Relaxed structures: ZrTiS4

One point defect at a time was put into ZrTiS4: Zr-on-Ti antisite; S interstitial. The perfect cell has 24 atoms. Its lattice was held, and the atoms relaxed.

ZrTiS4 (P-3m1), relaxed in r2SCAN+D3(BJ) (our DFT code):
{"group": "P-3m1", "cell": {"a": 3.549, "c": 11.516}, "sites": [["S", "2d", "1/3", "2/3", 0.1168], ["S", "2d", "1/3", "2/3", 0.6299], ["Ti", "1a", 0, 0, 0], ["Zr", "1b", 0, 0, 0.5]]}

ZrTiS4 (P-3m1), relaxed in rVV10 (our DFT code):
{"group": "P-3m1", "cell": {"a": 3.584, "c": 11.523}, "sites": [["S", "2d", "1/3", "2/3", 0.3686], ["S", "2d", "1/3", "2/3", 0.8817], ["Ti", "1a", 0, 0, 0], ["Zr", "1b", 0, 0, 0.5]]}

ZrTiS4 (P-3m1), relaxed in r2SCAN+D3(BJ)-ATM (our DFT code):
{"group": "P-3m1", "cell": {"a": 3.554, "c": 11.598}, "sites": [["S", "2d", "1/3", "2/3", 0.1159], ["S", "2d", "1/3", "2/3", 0.6289], ["Ti", "1a", 0, 0, 0], ["Zr", "1b", 0, 0, 0.5]]}

A neutral Zr-on-Ti antisite in ZrTiS4 (P-3m1), 24-atom cell, relaxed in r2SCAN+D3(BJ) (our DFT code):
{"group": "P-3m1", "cell": {"a": 7.098, "c": 11.516}, "sites": [["S", "2d", "1/3", "2/3", 0.3705], ["S", "2d", "1/3", "2/3", 0.8825], ["S", "6i", 0.1667, 0.3333, 0.6299], ["S", "6i", 0.1734, 0.3468, 0.1206], ["Ti", "3e", 0, 0.5, 0], ["Zr", "1a", 0, 0, 0], ["Zr", "1b", 0, 0, 0.5], ["Zr", "3f", 0, 0.5, 0.5]]}

A neutral Zr-on-Ti antisite in ZrTiS4 (P-3m1), 24-atom cell, relaxed in rVV10 (our DFT code):
{"group": "P-3m1", "cell": {"a": 7.169, "c": 11.523}, "sites": [["S", "2d", "1/3", "2/3", 0.3691], ["S", "2d", "1/3", "2/3", 0.881], ["S", "6i", 0.1667, 0.3334, 0.6313], ["S", "6i", 0.1732, 0.3464, 0.1221], ["Ti", "3e", 0, 0.5, 0], ["Zr", "1a", 0, 0, 0], ["Zr", "1b", 0, 0, 0.5], ["Zr", "3f", 0, 0.5, 0.5]]}

A neutral Zr-on-Ti antisite in ZrTiS4 (P-3m1), 24-atom cell, relaxed in r2SCAN+D3(BJ)-ATM (our DFT code):
{"group": "P-3m1", "cell": {"a": 7.108, "c": 11.598}, "sites": [["S", "2d", "1/3", "2/3", 0.3714], ["S", "2d", "1/3", "2/3", 0.8834], ["S", "6i", 0.1667, 0.3333, 0.6289], ["S", "6i", 0.1734, 0.3468, 0.1197], ["Ti", "3e", 0, 0.5, 0], ["Zr", "1a", 0, 0, 0], ["Zr", "1b", 0, 0, 0.5], ["Zr", "3f", 0, 0.5, 0.5]]}

A neutral Zr-on-Ti antisite in ZrTiS4 (P-3m1), 24-atom cell, relaxed in LDA (CP2K):
{"group": "P-3m1", "cell": {"a": 6.923, "c": 11.021}, "sites": [["S", "2d", "1/3", "2/3", 0.3635], ["S", "2d", "1/3", "2/3", 0.8765], ["S", "6i", 0.1668, 0.3335, 0.6369], ["S", "6i", 0.1736, 0.3472, 0.1269], ["Ti", "3e", 0, 0.5, 0], ["Zr", "1a", 0, 0, 0], ["Zr", "1b", 0, 0, 0.5], ["Zr", "3f", 0, 0.5, 0.5]]}

A neutral S interstitial in ZrTiS4 (P-3m1), 24-atom cell, spin-polarized, relaxed in r2SCAN+D3(BJ) (our DFT code):
{"group": "P3m1", "cell": {"a": 7.098, "c": 11.516}, "sites": [["S", "1a", 0, 0, 0.1216], ["S", "1a", 0, 0, 0.6197], ["S", "1b", "1/3", "2/3", 0.8245], ["S", "1c", "2/3", "1/3", 0.3616], ["S", "1c", "2/3", "1/3", 0.8861], ["S", "3d", 0.1447, 0.2894, 0.8784], ["S", "3d", 0.1667, 0.3333, 0.361], ["S", "3d", 0.5001, 0.0003, 0.122], ["S", "3d", 0.5008, 0.0015, 0.6202], ["Ti", "1b", "1/3", "2/3", 0.0166], ["Ti", "3d", 0.3368, 0.1684, 0.0072], ["Zr", "1b", "1/3", "2/3", 0.4888], ["Zr", "3d", 0.3331, 0.1665, 0.4905]]}

A neutral S interstitial in ZrTiS4 (P-3m1), 24-atom cell, spin-polarized, relaxed in rVV10 (our DFT code):
{"group": "P3m1", "cell": {"a": 7.169, "c": 11.523}, "sites": [["S", "1a", 0, 0, 0.1234], ["S", "1a", 0, 0, 0.6206], ["S", "1b", "1/3", "2/3", 0.825], ["S", "1c", "2/3", "1/3", 0.3599], ["S", "1c", "2/3", "1/3", 0.8844], ["S", "3d", 0.1431, 0.2862, 0.8764], ["S", "3d", 0.1668, 0.3335, 0.3595], ["S", "3d", 0.5004, 0.0008, 0.1235], ["S", "3d", 0.5011, 0.0022, 0.6213], ["Ti", "1b", "1/3", "2/3", 0.0201], ["Ti", "3d", 0.3365, 0.1682, 0.0072], ["Zr", "1b", "1/3", "2/3", 0.4886], ["Zr", "3d", 0.3331, 0.1666, 0.4903]]}

A neutral S interstitial in ZrTiS4 (P-3m1), 24-atom cell, spin-polarized, relaxed in r2SCAN+D3(BJ)-ATM (our DFT code):
{"group": "P3m1", "cell": {"a": 7.108, "c": 11.598}, "sites": [["S", "1a", 0, 0, 0.1213], ["S", "1a", 0, 0, 0.6185], ["S", "1b", "1/3", "2/3", 0.8251], ["S", "1c", "2/3", "1/3", 0.3622], ["S", "1c", "2/3", "1/3", 0.8874], ["S", "3d", 0.0001, 0.5, 0.1212], ["S", "3d", 0.1447, 0.2894, 0.8796], ["S", "3d", 0.1666, 0.3333, 0.3616], ["S", "3d", 0.5007, 0.0013, 0.6189], ["Ti", "1b", "1/3", "2/3", 0.0162], ["Ti", "3d", 0.3368, 0.1684, 0.0076], ["Zr", "1b", "1/3", "2/3", 0.4885], ["Zr", "3d", 0.3331, 0.1665, 0.4902]]}

A neutral S interstitial in ZrTiS4 (P-3m1), 24-atom cell, spin-polarized, relaxed in LDA (CP2K):
{"group": "P3m1", "cell": {"a": 6.923, "c": 11.021}, "sites": [["S", "1a", 0, 0, 0.1237], ["S", "1a", 0, 0, 0.6292], ["S", "1b", "1/3", "2/3", 0.8088], ["S", "1c", "2/3", "1/3", 0.3562], ["S", "1c", "2/3", "1/3", 0.8781], ["S", "3d", 0.0006, 0.5003, 0.1296], ["S", "3d", 0.1496, 0.2992, 0.877], ["S", "3d", 0.1657, 0.3314, 0.3538], ["S", "3d", 0.5004, 0.0008, 0.6272], ["Ti", "1b", "1/3", "2/3", 0.0118], ["Ti", "3d", 0.3442, 0.1721, 0.0083], ["Zr", "1b", "1/3", "2/3", 0.4858], ["Zr", "3d", 0.3324, 0.1662, 0.4917]]}
